Relaxed structures: MnFe3PtPd

The outermost plane of Mn on both faces of a (110) film of MnFe3PtPd was replaced by Ti, Cr or Ni. The film has 24 atoms in its cell. They relaxed, at the in-plane lattice that an earlier step gave it.

A (110) film of MnFe3PtPd, about 8 Å thick (on the ordered crystal's own axes), spin-polarized, relaxed in PBEsol (doubtful):
24
Lattice="7.799 0 0 0 4.5116 0 0 0 19.3892" pbc="T T F"
Pd 1.244 0.744 6.435
Mn 6.488 0.653 6.405
Pt 3.958 0.752 6.465
Fe 2.651 2.978 6.495
Fe 5.256 2.926 6.593
Fe 7.7 2.904 6.623
Fe 2.601 1.5 8.563
Fe 5.299 1.502 8.629
Fe 7.71 1.501 8.625
Pd 1.243 3.758 8.625
Pt 3.949 3.758 8.637
Mn 6.494 3.803 8.607
Pd 1.243 2.207 10.764
Pt 3.949 2.207 10.752
Mn 6.494 2.161 10.782
Fe 2.601 4.465 10.826
Fe 5.299 4.463 10.761
Fe 7.71 4.464 10.764
Fe 5.256 3.039 12.796
Fe 7.7 3.061 12.766
Pt 3.958 0.701 12.924
Fe 2.651 2.986 12.895
Pd 1.244 0.709 12.954
Mn 6.488 0.8 12.984

A (110) film of MnFe3PtPd, about 8 Å thick (on the ordered crystal's own axes), spin-polarized, relaxed in r2SCAN (doubtful):
24
Lattice="7.799 0 0 0 4.5116 0 0 0 19.3892" pbc="T T F"
Mn 6.491 0.781 5.992
Pd 1.247 0.802 6.343
Fe 2.643 3.043 6.335
Pt 3.949 0.812 6.362
Fe 5.174 3.034 6.385
Fe 7.785 3.016 6.445
Fe 5.248 1.485 8.537
Fe 7.766 1.489 8.523
Fe 2.609 1.474 8.584
Pd 1.247 3.742 8.582
Pt 3.937 3.734 8.581
Mn 6.498 3.772 8.583
Pd 1.247 2.223 10.808
Pt 3.937 2.231 10.809
Mn 6.498 2.192 10.806
Fe 2.609 4.49 10.805
Fe 5.248 4.479 10.852
Fe 7.766 4.476 10.866
Fe 7.785 2.948 12.944
Pt 3.949 0.641 13.027
Pd 1.247 0.651 13.046
Fe 5.174 2.931 13.004
Fe 2.643 2.922 13.055
Mn 6.491 0.672 13.398

A (110) film of MnFe3PtPd, about 8 Å thick (on the ordered crystal's own axes), with Ti for the outermost Mn, spin-polarized, relaxed in PBEsol (doubtful):
24
Lattice="7.799 0 0 0 4.5116 0 0 0 19.5721" pbc="T T F"
Ti 6.492 0.693 6.398
Pd 1.245 0.737 6.515
Pt 3.965 0.75 6.549
Fe 2.645 2.966 6.591
Fe 5.277 2.966 6.74
Fe 7.697 2.942 6.771
Fe 2.593 1.489 8.655
Fe 5.311 1.457 8.699
Fe 7.693 1.452 8.696
Pd 1.245 3.754 8.728
Pt 3.94 3.753 8.734
Mn 6.491 3.712 8.783
Pd 1.245 2.211 10.845
Pt 3.94 2.211 10.838
Mn 6.491 2.253 10.79
Fe 7.693 0.001 10.876
Fe 2.593 4.475 10.917
Fe 5.311 4.508 10.873
Fe 5.277 2.999 12.832
Fe 7.697 3.023 12.801
Pt 3.965 0.703 13.024
Fe 2.645 2.999 12.981
Pd 1.245 0.716 13.057
Ti 6.492 0.76 13.174

A (110) film of MnFe3PtPd, about 8 Å thick (on the ordered crystal's own axes), with Ti for the outermost Mn, spin-polarized, relaxed in r2SCAN (doubtful):
24
Lattice="7.799 0 0 0 4.5116 0 0 0 19.5721" pbc="T T F"
Ti 6.5 0.663 6.156
Pd 1.256 0.766 6.433
Fe 2.646 2.988 6.445
Pt 3.963 0.753 6.457
Fe 5.216 2.957 6.485
Fe 7.761 2.968 6.535
Fe 5.242 1.475 8.644
Fe 7.748 1.476 8.618
Fe 2.601 1.469 8.687
Pd 1.237 3.731 8.666
Pt 3.932 3.721 8.668
Mn 6.492 3.762 8.673
Pd 1.237 2.233 10.907
Pt 3.932 2.243 10.904
Mn 6.492 2.202 10.899
Fe 2.601 4.495 10.885
Fe 5.242 4.49 10.928
Fe 7.748 4.488 10.954
Fe 7.761 2.996 13.037
Pd 1.256 0.687 13.139
Pt 3.963 0.7 13.115
Fe 2.646 2.976 13.127
Fe 5.216 3.007 13.087
Ti 6.5 0.79 13.416

A (110) film of MnFe3PtPd, about 8 Å thick (on the ordered crystal's own axes), with Cr for the outermost Mn, spin-polarized, relaxed in PBEsol (doubtful):
24
Lattice="7.799 0 0 0 4.5116 0 0 0 19.5721" pbc="T T F"
Pd 1.246 0.784 6.524
Pt 3.963 0.787 6.561
Fe 2.644 3 6.618
Cr 6.49 0.785 6.697
Fe 5.286 3.002 6.709
Fe 7.684 2.998 6.735
Fe 2.598 1.486 8.641
Fe 5.304 1.458 8.698
Fe 7.697 1.457 8.686
Pt 3.944 3.749 8.732
Pd 1.244 3.752 8.724
Mn 6.493 3.697 8.8
Pd 1.244 2.213 10.848
Pt 3.944 2.216 10.84
Mn 6.493 2.267 10.773
Fe 2.598 4.478 10.932
Fe 5.304 4.506 10.874
Fe 7.697 4.508 10.886
Fe 7.684 2.966 12.837
Cr 6.49 0.668 12.876
Fe 5.286 2.962 12.863
Pd 1.246 0.669 13.049
Pt 3.963 0.666 13.011
Fe 2.644 2.965 12.954

A (110) film of MnFe3PtPd, about 8 Å thick (on the ordered crystal's own axes), with Cr for the outermost Mn, spin-polarized, relaxed in r2SCAN (doubtful):
24
Lattice="7.799 0 0 0 4.5116 0 0 0 19.5721" pbc="T T F"
Cr 6.494 0.763 6.114
Pd 1.261 0.78 6.432
Fe 2.647 3.014 6.441
Pt 3.95 0.779 6.457
Fe 0.019 2.999 6.516
Fe 5.158 3 6.481
Fe 5.243 1.477 8.64
Fe 7.758 1.475 8.625
Fe 2.603 1.466 8.681
Pd 1.238 3.73 8.67
Pt 3.93 3.728 8.678
Mn 6.495 3.753 8.652
Pd 1.238 2.234 10.902
Pt 3.93 2.236 10.895
Mn 6.495 2.212 10.92
Fe 2.603 4.499 10.891
Fe 5.243 4.487 10.932
Fe 7.758 4.489 10.947
Pd 1.261 0.673 13.141
Pt 3.95 0.674 13.115
Fe 0.019 2.966 13.056
Fe 2.647 2.95 13.131
Fe 5.158 2.965 13.092
Cr 6.494 0.69 13.458

A (110) film of MnFe3PtPd, about 8 Å thick (on the ordered crystal's own axes), with Ni for the outermost Mn, spin-polarized, relaxed in PBEsol:
24
Lattice="7.799 0 0 0 4.5116 0 0 0 19.5721" pbc="T T F"
Pd 1.244 0.772 6.532
Pt 3.965 0.778 6.556
Fe 2.656 2.986 6.59
Fe 5.258 2.971 6.565
Fe 7.679 2.952 6.608
Ni 6.497 0.676 6.699
Fe 2.602 1.445 8.714
Fe 7.739 1.442 8.7
Fe 5.264 1.453 8.698
Pd 1.242 3.702 8.686
Pt 3.948 3.713 8.705
Mn 6.498 3.698 8.699
Fe 2.602 0.008 10.859
Fe 5.264 0 10.874
Fe 7.739 0.011 10.872
Pd 1.242 2.262 10.886
Pt 3.948 2.251 10.867
Mn 6.498 2.266 10.873
Ni 6.497 0.777 12.873
Pd 1.244 0.681 13.041
Pt 3.965 0.675 13.016
Fe 2.656 2.979 12.982
Fe 5.258 2.993 13.007
Fe 7.679 3.013 12.964

A (110) film of MnFe3PtPd, about 8 Å thick (on the ordered crystal's own axes), with Ni for the outermost Mn, spin-polarized, relaxed in r2SCAN (doubtful: this method may have relaxed the cell to another structure than the given one):
24
Lattice="7.799 0 0 0 4.5116 0 0 0 19.5721" pbc="T T F"
Fe 2.66 3.405 6.312
Fe 5.269 3.422 6.306
Fe 7.697 3.416 6.334
Pd 1.246 1.172 6.51
Pt 3.964 1.178 6.539
Ni 6.5 1.196 6.71
Pd 1.239 3.715 8.566
Pt 3.928 3.713 8.576
Mn 6.497 3.729 8.613
Fe 2.594 1.485 8.749
Fe 7.786 1.477 8.729
Fe 5.212 1.475 8.752
Fe 2.594 4.48 10.823
Fe 5.212 4.489 10.82
Fe 7.786 4.488 10.843
Pd 1.239 2.25 11.006
Mn 6.497 2.236 10.959
Pt 3.928 2.252 10.996
Ni 6.5 0.257 12.862
Pt 3.964 0.275 13.033
Pd 1.246 0.281 13.062
Fe 7.697 2.548 13.238
Fe 5.269 2.542 13.266
Fe 2.66 2.56 13.26
